Trigonal NiPO4 from first principles

This crystal was derived from FePO4 (P3121) by replacing Fe by Ni.

PBE: plane-wave DFT (VASP), gave the structure
B3LYP: hybrid DFT (VASP), at the PBE geometry
MACE-MPA-0: machine-learned potential, relaxed for itself
r2SCAN: meta-GGA DFT (VASP), relaxed for itself

Computing times, on virtual CPUs of a shared server
Method | k-points | One run
PBE (VASP) | 5×5×2 | 2 min on 4 CPUs
r2SCAN (VASP) | 5×5×2 | 3.7 min on 16 CPUs
B3LYP (VASP) | 3×3×1 | 5.7 min on 6 CPUs
MACE-MPA-0 | n/a | under 1 s on 1 CPU
One run is the wall time to compute the 18-atom cell from scratch, at fixed geometry with those k-points, plus any analysis of its bands, orbitals and charges, which differs between methods.

The B3LYP k-mesh misses a band edge, which was reached by a step of 0.25 eV along the PBE bands. The formation energy's elemental references include orthorhombic P. Bulk NiPO4 was computed with parallel spins. At its relaxed geometry under PBE, one antiparallel start ends within 15 meV per magnetic atom, so the true order is left open.

The crystal is trigonal, P3121 (No. 152), with a = 5.021 Å, c = 11.357 Å. Its sites are O 6c (0.2734, 0.4350, 0.1298), 6c (0.0899, 0.7008, 0.2732); P 3b (0, 0.4793, 0.1667); Ni 3a (0.4726, 0, 1/3). Ni has 4 O at 1.85 to 1.88 Å; P has 4 O at 1.55 Å.

Band gap (eV): PBE gives 0.23, B3LYP gives 2.32, r2SCAN gives 0.79
Formation energy (eV/atom): PBE gives −1.479
Spin moment per atom (μB): PBE gives 0.50, B3LYP gives 0.50, r2SCAN gives 0.50
Volume per atom (Å³): PBE gives 13.78, MACE-MPA-0 gives 14.30, r2SCAN gives 12.77
Bulk modulus (GPa): MACE-MPA-0 gives 26

The PBE gap is so narrow that the bands may be crossed or inverted.

At 0 K, MACE-MPA-0 finds no imaginary vibration in a supercell of 72 atoms.